Orthorhombic RuCu6Ni2 from first principles

This crystal was derived from RuNi8 (I4/mmm) by replacing 75% of the Ni by Cu in an ordered pattern.

The geometry is from r2SCAN (500 eV cutoff) under symmetry constraints. Values from the hybrid HSE06 and PBEsol follow a separate relaxation.

Computing times, on virtual CPUs of a shared AMD EPYC server
Method | k-points | One run
r2SCAN | 9×9×9 | 2.2 min on 2 CPUs
PBEsol | 9×9×9 | 2.5 min on 1 CPU
HSE06 | 9×9×9 | 93 s on 16 CPUs
PBEsol+DMFT (w2dynamics) | 10×10×10 | not given
One run is the wall time to compute the 9-atom cell from scratch, at fixed geometry with those k-points, plus any analysis of its bands, orbitals and charges, which differs between methods. DMFT's k-points and times are for primitive cells, which can have fewer atoms, and one run covers its bands and all the iterations of its loop.

r2SCAN tends to overstate a metal's moments. HSE06 tends to make a metal's bands too wide and its moments too large, so a GGA is often nearer to measurement. The density of states is a broadened average over interpolated bands, and can be 20% or more from the value at the Fermi level itself. Bulk RuCu6Ni2 was computed with parallel spins. At its relaxed geometry under PBEsol, one antiparallel start ends within 15 meV per magnetic atom, so the true order is left open. That test may not hold for r2SCAN, which finds much larger moments.

data_RuCu6Ni2
_symmetry_space_group_name_H-M 'Immm'
_symmetry_Int_Tables_number 71
_cell_length_a 3.663
_cell_length_b 7.475
_cell_length_c 7.617
_cell_angle_alpha 90
_cell_angle_beta 90
_cell_angle_gamma 90
loop_
_atom_site_label
_atom_site_fract_x
_atom_site_fract_y
_atom_site_fract_z
Cu1 0 0.3308 0.3297
Ni1 0 0.3326 0
Cu2 0 0 0.3393
Ru1 0 0 0

At 0 K, PBEsol finds no imaginary vibration at the zone centre. In r2SCAN it is unstable against its elements.

Property | r2SCAN | HSE06 | PBEsol
Formation energy (eV/atom) | 0.151 | n/a | 0.155
Spin moment per atom (μB) | 0.28 | 0.37 | 0.16
Volume per atom (Å³) | 11.59 | n/a | 11.41
Bulk modulus (GPa) | 183 | n/a | 192
Density of states within 0.4 eV of E_F (states/eV per atom) | 0.74 | 0.33 | 0.99
Shear modulus (GPa) | 61 | n/a | 65

It has no band gap in r2SCAN, and the states at the Fermi level are mainly Ni d, Ru d and Cu d. It has none in HSE06 either. Dynamical mean-field theory (PBEsol+DMFT in w2dynamics; U = 8.5 eV and J = 0.93 eV on Ni d; U = 4.7 eV and J = 0.62 eV on Ru d) describes the paramagnet at 600 K. Such results depend on U and J. The paramagnet is a Fermi liquid. It has a mass enhancement of 1.6 and no large unscreened d moment.